Relaxed structures: BaY4In5

Films of BaY4In5 were cut with (110) or (101) faces. Each has the bulk's composition, and bare surfaces. Indices refer to the conventional cell of the ordered crystal (P4/mmm). The in-plane lattice was held at the bulk's, and all atoms relaxed.

BaY4In5 (P4/mmm), relaxed in r2SCAN+SOC:
{"group": "P4/mmm", "cell": {"a": 3.834, "c": 19.404}, "sites": [["Ba", "1a", 0, 0, 0], ["In", "1d", 0.5, 0.5, 0.5], ["In", "2h", 0.5, 0.5, 0.1269], ["In", "2h", 0.5, 0.5, 0.3125], ["Y", "2g", 0, 0, 0.2175], ["Y", "2g", 0, 0, 0.4062]]}

The (110) surface of BaY4In5 (P4/mmm), 8.0 Å film, relaxed in r2SCAN+SOC:
30
Lattice="19.404 0 0 0 5.4222 0 0 0 18.3399" pbc="T T F"
Ba 0 2.711 5.987
In 6.045 0 6.238
In 13.359 0 6.238
In 9.702 0 6.275
Y 7.897 2.711 6.399
Y 11.507 2.711 6.399
In 2.593 0 6.513
In 16.811 0 6.513
Y 4.291 2.711 6.645
Y 15.113 2.711 6.645
Ba 0 0 9.17
Y 4.319 0 9.17
Y 7.92 0 9.17
Y 11.484 0 9.17
Y 15.085 0 9.17
In 2.301 2.711 9.17
In 6.211 2.711 9.17
In 9.702 2.711 9.17
In 13.193 2.711 9.17
In 17.103 2.711 9.17
Y 4.291 2.711 11.695
Y 15.113 2.711 11.695
In 2.593 0 11.826
In 16.811 0 11.826
Y 7.897 2.711 11.941
Y 11.507 2.711 11.941
In 6.045 0 12.102
In 9.702 0 12.065
In 13.359 0 12.102
Ba 0 2.711 12.353

The (101) surface of BaY4In5 (P4/mmm), 11.1 Å film, relaxed in r2SCAN:
30
Lattice="19.8047 0 0 0 3.8332 0 0 0 23.4187" pbc="T T F"
In 2.291 1.917 6.628
Y 11.149 0 6.744
Y 14.788 0 7.341
In 5.516 1.917 7.465
Ba 19.215 0 7.594
In 8.895 1.917 7.637
In 12.691 1.917 8.759
Y 3.439 0 8.855
In 16.506 1.917 9.117
Y 7.032 0 9.488
Y 10.511 0 10.191
In 1.225 1.917 10.168
Y 14.353 0 10.925
In 4.83 1.917 11.096
Ba 18.328 0 11.709
In 8.426 1.917 11.709
In 12.022 1.917 12.323
Y 2.499 0 12.493
Y 6.341 0 13.227
In 15.627 1.917 13.251
Y 9.82 0 13.931
In 0.345 1.917 14.302
Y 13.412 0 14.563
In 4.161 1.917 14.659
Ba 17.441 0 15.825
In 7.957 1.917 15.781
In 11.335 1.917 15.954
Y 2.063 0 16.078
Y 5.703 0 16.674
In 14.561 1.917 16.791

The (101) surface of BaY4In5 (P4/mmm), 11.1 Å film, relaxed in PBEsol:
30
Lattice="19.5413 0 0 0 3.7774 0 0 0 23.4187" pbc="T T F"
In 2.262 1.889 6.699
Y 11.042 0 6.81
Y 14.61 0 7.396
In 5.441 1.889 7.504
Ba 18.923 0 7.65
In 8.78 1.889 7.691
In 12.55 1.889 8.829
Y 3.387 0 8.909
In 16.282 1.889 9.19
Y 6.929 0 9.527
Y 10.365 0 10.195
In 1.153 1.889 10.155
Y 14.182 0 10.963
In 4.766 1.889 11.122
Ba 18.084 0 11.709
In 8.314 1.889 11.709
In 11.862 1.889 12.297
Y 2.445 0 12.456
Y 6.263 0 13.224
In 15.474 1.889 13.263
Y 9.699 0 13.892
In 0.345 1.889 14.228
Y 13.241 0 14.51
In 4.078 1.889 14.59
In 7.847 1.889 15.728
Ba 17.246 0 15.769
In 11.186 1.889 15.915
Y 2.018 0 16.023
Y 5.585 0 16.609
In 14.365 1.889 16.72

The (101) surface of BaY4In5 (P4/mmm), 11.1 Å film, relaxed in r2SCAN+SOC:
30
Lattice="19.7791 0 0 0 3.8341 0 0 0 23.4187" pbc="T T F"
In 2.292 1.917 6.624
Y 11.134 0 6.745
Y 14.77 0 7.337
In 5.513 1.917 7.465
Ba 19.189 0 7.601
In 8.885 1.917 7.645
In 12.676 1.917 8.757
Y 3.435 0 8.85
In 16.481 1.917 9.119
Y 7.023 0 9.49
Y 10.502 0 10.195
In 1.225 1.917 10.169
Y 14.333 0 10.926
In 4.82 1.917 11.091
Ba 18.304 0 11.709
In 8.415 1.917 11.709
In 12.01 1.917 12.328
Y 2.496 0 12.493
Y 6.328 0 13.224
In 15.605 1.917 13.249
Y 9.807 0 13.929
In 0.349 1.917 14.3
Y 13.395 0 14.569
In 4.154 1.917 14.662
Ba 17.42 0 15.818
In 7.945 1.917 15.774
In 11.317 1.917 15.954
Y 2.06 0 16.082
Y 5.696 0 16.674
In 14.537 1.917 16.795
